Relaxed structures: AlSb

In AlSb, a fraction x of the Al atoms was replaced by In. Every composition used one cell of 8 atoms with 4 of these sites, and the atoms and the lattice relaxed.

AlIn3Sb4 (P-43m), relaxed in PBEsol (VASP):
{"group": "P-43m", "cell": {"a": 6.426}, "sites": [["Al", "1a", 0, 0, 0], ["In", "3c", 0, 0.5, 0.5], ["Sb", "4e", 0.2418, 0.2418, 0.2418]]}
